Relaxed structures: NaMnSe2

In NaMnSe2, every Mn atom was replaced by Ti or Fe. Each began in the structure of NaMnSe2, and the atoms and the lattice relaxed within its symmetry.

NaMnSe2 (I-4m2), spin-polarized, relaxed in PBEsol (our DFT code):
{"group": "I-4m2", "cell": {"a": 3.74, "c": 12.918}, "sites": [["Mn", "2c", 0, 0.5, 0.25], ["Na", "2a", 0, 0, 0], ["Se", "4e", 0, 0, 0.3653]]}

NaMnSe2 (I-4m2), spin-polarized, relaxed in LDA (VASP):
{"group": "I-4m2", "cell": {"a": 3.699, "c": 12.388}, "sites": [["Mn", "2c", 0, 0.5, 0.25], ["Na", "2a", 0, 0, 0], ["Se", "4e", 0, 0, 0.3651]]}

NaMnSe2 (I-4m2), spin-polarized, relaxed in SCAN+rVV10 (VASP):
{"group": "I-4m2", "cell": {"a": 3.733, "c": 13.239}, "sites": [["Mn", "2c", 0, 0.5, 0.25], ["Na", "2a", 0, 0, 0], ["Se", "4e", 0, 0, 0.3671]]}

NaTiSe2 (I-4m2), spin-polarized, unstable to distortion according to a learned potential, relaxed in LDA (VASP):
{"group": "I-4m2", "cell": {"a": 3.742, "c": 12.898}, "sites": [["Na", "2a", 0, 0, 0], ["Se", "4e", 0, 0, 0.3676], ["Ti", "2c", 0, 0.5, 0.25]]}

NaTiSe2 (I-4m2), spin-polarized, unstable to distortion according to a learned potential, relaxed in r2SCAN (our DFT code):
{"group": "I-4m2", "cell": {"a": 3.836, "c": 13.393}, "sites": [["Na", "2a", 0, 0, 0], ["Se", "4e", 0, 0, 0.3649], ["Ti", "2c", 0, 0.5, 0.25]]}

NaTiSe2 (I-4m2), spin-polarized, unstable to distortion according to a learned potential, relaxed in SCAN+rVV10 (VASP):
{"group": "I-4m2", "cell": {"a": 3.807, "c": 13.31}, "sites": [["Na", "2a", 0, 0, 0], ["Se", "4e", 0, 0, 0.3662], ["Ti", "2c", 0, 0.5, 0.25]]}

NaTiSe2 (I-4m2), spin-polarized, unstable to distortion according to a learned potential, relaxed in HSE06 (our DFT code):
{"group": "I-4m2", "cell": {"a": 3.897, "c": 13.519}, "sites": [["Na", "2a", 0, 0, 0], ["Se", "4e", 0, 0, 0.3635], ["Ti", "2c", 0, 0.5, 0.25]]}

NaFeSe2 (I-4m2), spin-polarized, not the ground state, relaxed in LDA (VASP) (doubtful):
{"group": "I-4m2", "cell": {"a": 3.77, "c": 10.965}, "sites": [["Fe", "2c", 0, 0.5, 0.25], ["Na", "2a", 0, 0, 0], ["Se", "4e", 0, 0, 0.355]]}

NaFeSe2 (I-4m2), spin-polarized, not the ground state, relaxed in HSE06 (our DFT code) (doubtful):
{"group": "I-4m2", "cell": {"a": 4.06, "c": 11.333}, "sites": [["Fe", "2c", 0, 0.5, 0.25], ["Na", "2a", 0, 0, 0], ["Se", "4e", 0, 0, 0.3691]]}
